Crystal record: Fe2NiZnN (P4/mmm)

The starting structure is a calculated one from the Alexandria database (agm001620393).

The geometry is from r2SCAN (our DFT code, 500 eV cutoff) under symmetry constraints. Single-point runs followed with v2-sregTM (VASP). Values from PBEsol (our DFT code) and the machine-learned potential SevenNet-0 follow a separate relaxation.

Computing times, on virtual CPUs of a shared Intel Xeon server
Method | k-points | One run
r2SCAN (our DFT code) | 10×10×10 | 55 s on 2 CPUs
r2SCAN (VASP) | 10×10×10 | not given
PBEsol (our DFT code) | 10×10×10 | 72 s on 1 CPU
v2-sregTM (VASP) | 10×10×10 | not given
r2SCAN+rVV10 (our DFT code) | 10×10×10 | 70 s on 1 CPU
HSE06 (VASP) | 6×6×6 | not given
SevenNet-0 | n/a | under 1 s on 1 CPU
PBEsol+DMFT (w2dynamics) | 10×10×10 | not given
One run is the wall time to compute the 5-atom cell from scratch, at fixed geometry with those k-points, plus any analysis of its bands, orbitals and charges, which differs between methods. DMFT's k-points and times are for primitive cells, which can have fewer atoms, and one run covers its bands and all the iterations of its loop.

r2SCAN tends to overstate a metal's moments. v2-sregTM is a simplified and regularised form of Tao and Mo's meta-GGA. The density of states is a broadened average over interpolated bands, and can be 20% or more from the value at the Fermi level itself. Bulk Fe2NiZnN was computed with parallel spins. At its relaxed geometry under PBEsol, one antiparallel start ends about 20 meV per magnetic atom higher, and no other order was tried. That test may not hold for r2SCAN, which finds much larger moments.

The crystal is tetragonal (P4/mmm). Its primitive cell in POSCAR format:
Fe2NiZnN
1.0
3.7675 0 0
0 3.7675 0
0 0 3.8094
N Fe Ni Zn
1 2 1 1
Direct
0 0 0.5
0 0.5 0.5
0.5 0 0.5
0 0 0
0.5 0.5 0

At 0 K, PBEsol finds no imaginary vibration at the zone centre, though SevenNet-0 finds it unstable, with imaginary vibration in a supercell of 40 atoms (down to 211i cm⁻¹).

Property | r2SCAN | PBEsol | SevenNet-0 | v2-sregTM
Formation energy (eV/atom) | −0.115 | −0.211 | −0.127 | n/a
Bulk modulus (GPa) | n/a | 197 | 171 | n/a
Density of states within 0.4 eV of E_F (states/eV per atom) | 0.52 | 0.82 | n/a | 0.65
Shear modulus (GPa) | n/a | 97 | 35 | n/a

The hybrid HSE06 in our DFT code has no result, as its electronic state failed the program's own checks. The hybrid HISS in our DFT code has no result, as its electronic state failed the program's own checks.